Crystal record: Mn5Ni8Sn3 (R-3m)

The starting structure is Materials Project mp-1221389.

VASP relaxed the atoms and the lattice in PBE, with PBE PAW potentials (Mn_pv, Ni_pv, Sn_d), a 520 eV cutoff, Gaussian smearing of 0.1 eV and 7×7×7 k-points along the computed cell's own vectors. The spins are collinear and spin–orbit coupling is left out, so no moment has an orbital part. An atom's moment is the part within a sphere round it, so the atoms' moments needn't add up to the cell's. In a test, such moments on V to Ni lay typically 0.2 to 0.4 μB from measured ordered moments. In a test, a search of spin orders like the one below ended with antiparallel spins for three in four known antiferromagnets, and with parallel ones for seven in eight ferromagnets.

Computing times, on virtual CPUs of a shared server
Method | k-points | Work | Runs | Total CPU time
PBE (VASP) | 7×7×7 | 1 cell of 16 atoms, relaxed | 4 | 6.3 h
A total includes any relaxation, mostly from another method's geometry, and further runs for band edges, spin states, other properties or references, whose cells and meshes can differ.

The PBE formation energy is against the pure elements, each relaxed by the same method, and has no fitted corrections. In a test on known compounds, such values lay typically 0.05 eV per atom from measured enthalpies, and over 0.18 in one case of ten. It doesn't show whether the crystal is stable against other compounds.

The crystal is trigonal (R-3m). Its 16-atom cell in extended XYZ format, in Å:
16
Lattice="-4.225 0 0 2.1125 -3.6589 0 2.1125 1.2196 13.9383" pbc="T T T"
Mn 0 0 5.202
Mn -2.112 -1.22 1.682
Mn 2.112 -1.22 12.256
Mn 0 -2.439 8.736
Mn 0 0 0
Ni 0 -2.439 6.065
Ni 0 0 2.489
Ni 0 0 13.156
Ni 2.112 -1.22 9.576
Ni -2.112 -1.22 4.362
Ni 0 -2.439 0.782
Ni 0 -2.439 11.45
Ni 0 0 7.874
Sn 0 0 10.503
Sn 2.112 -1.22 6.969
Sn 0 -2.439 3.436

Spin moments in μB, in the same order of atoms:
PBE: 3.54 3.55 3.55 3.54 3.60 0.24 0.38 0.66 0.23 0.23 0.66 0.38 0.24 −0.06 −0.05 −0.06

Net spin moment of the 16-atom cell: PBE gives 20.94 μB
Formation energy: PBE gives −0.115 eV/atom
Volume: PBE gives 13.47 Å³ per atom

In PBE the state given has parallel spins, and no gap or one of under 0.1 eV. Its spins started with sizes of 4 μB on Mn and 1.5 μB on Ni. The crystal was first relaxed from a start with parallel spins, and two other patterns of signs were then tried at that geometry. The first state is the one given. The nearest other had antiparallel spins that don't cancel, with a net moment of 13.22 μB for this cell, and lay 7 meV per atom of Mn or Ni above it. So small a difference leaves the true order open. The relaxation kept the symmetry of the atoms and their starting spins. Any distortions of under 0.02 Å were then averaged out.